Magnetic moments of MnCu2Hf2F14 (P1)

The starting structure is that of Zr2Ag2ZnF14 (C2/m), with Zn replaced by Mn, Ag replaced by Cu, and Zr replaced by Hf.

VASP relaxed the atoms and the lattice in PBE+U, with PBE PAW potentials (F, Mn_pv, Cu, Hf_pv), a 520 eV cutoff, Gaussian smearing of 0.05 eV, U = 3.9 eV on Mn d and 4×4×3 k-points along the computed cell's own vectors. r2SCAN was run once at that geometry, with no U, from the same starting spins. The spins are collinear and spin–orbit coupling is left out, so no moment has an orbital part. An atom's moment is the part within a sphere round it, so the atoms' moments needn't add up to the cell's. In a test, such moments on V to Ni lay typically 0.2 to 0.4 μB from measured ordered moments.

Computing times, on virtual CPUs of a shared Intel Xeon server
Method | k-points | Work | Runs | Total CPU time
PBE+U (VASP) | 4×4×3 | 1 cell of 19 atoms, relaxed | 29 | 18 h
r2SCAN (VASP) | 4×4×3 | 1 cell of 19 atoms, fixed geometry | 1 | 2.1 h
A total includes any relaxation, mostly from another method's geometry, and further runs for band edges, spin states, other properties or references, whose cells and meshes can differ.

In a metal, r2SCAN tends to overstate moments. The PBE+U formation energy is against the pure elements, each relaxed by the same method but with no U on Mn. It includes the fitted corrections of Wang et al. (2021) that the Materials Project uses: −0.462 eV for each F and −1.668 eV for each Mn. In a test on known compounds, such values lay typically 0.05 eV per atom from measured enthalpies, and over 0.18 in one case of ten. It doesn't show whether the crystal is stable against other compounds.

The crystal is triclinic (P1). Its 19-atom cell in JSON:
{"lattice_angstrom": [[4.4822, -3.2387, 0.1395], [4.4372, 3.1756, 0.1299], [0.1224, -0.0143, 9.1706]], "species": ["F", "F", "F", "F", "F", "F", "F", "F", "F", "F", "F", "F", "F", "F", "Mn", "Cu", "Cu", "Hf", "Hf"], "fractional": [[0.9782, 0.0245, 0.0008], [0.1828, 0.605, 0.8773], [0.6595, 0.274, 0.8166], [0.6526, 0.7727, 0.8894], [0.15, 0.0954, 0.7057], [0.0497, 0.63, 0.6258], [0.6506, 0.9945, 0.6152], [0.5001, 0.459, 0.4617], [0.3572, 0.9749, 0.3834], [0.9905, 0.3723, 0.3828], [0.8533, 0.9146, 0.3038], [0.3521, 0.2244, 0.1111], [0.3194, 0.7377, 0.165], [0.8079, 0.4178, 0.1445], [0.5094, 0.4928, 0.0003], [0.336, 0.302, 0.6032], [0.6798, 0.6823, 0.39], [0.9091, 0.9072, 0.7874], [0.0927, 0.0979, 0.2157]]}

Spin moments in μB, in the same order of atoms:
PBE+U: 0.00 0.01 0.01 0.02 0.04 0.06 0.06 0.13 0.06 0.06 0.04 0.02 0.01 0.01 4.63 0.72 0.71 0.03 0.02
r2SCAN: 0.00 0.02 0.02 0.02 0.03 0.04 0.05 0.11 0.05 0.05 0.03 0.02 0.02 0.02 4.54 0.75 0.75 0.03 0.02

Property | Method and value
Net spin moment of the 19-atom cell | PBE+U gives 6.84 μB, r2SCAN gives 6.76 μB
Formation energy | PBE+U gives −3.227 eV/atom
Volume | PBE+U gives 13.80 Å³ per atom

In PBE+U the state given has parallel spins, and no gap or one of under 0.1 eV. Its spins started with sizes of 5 μB on Mn and 1 μB on Cu. The crystal was relaxed from a start with parallel spins. No other order was tried, so the true one is left open. While the symmetry was kept, the lowest of these states had partly filled d levels and no gap. So it was relaxed again with no symmetry, which lets the d orbitals fill otherwise. That lowered it by 9 meV per atom, and gave the structure and values here. The orders weren't compared again. Any distortions of under 0.02 Å were then averaged out. The crystal started in the space group C2/m and ended in P1. That change may belong to this one state at 0 K, and need not be seen in a sample.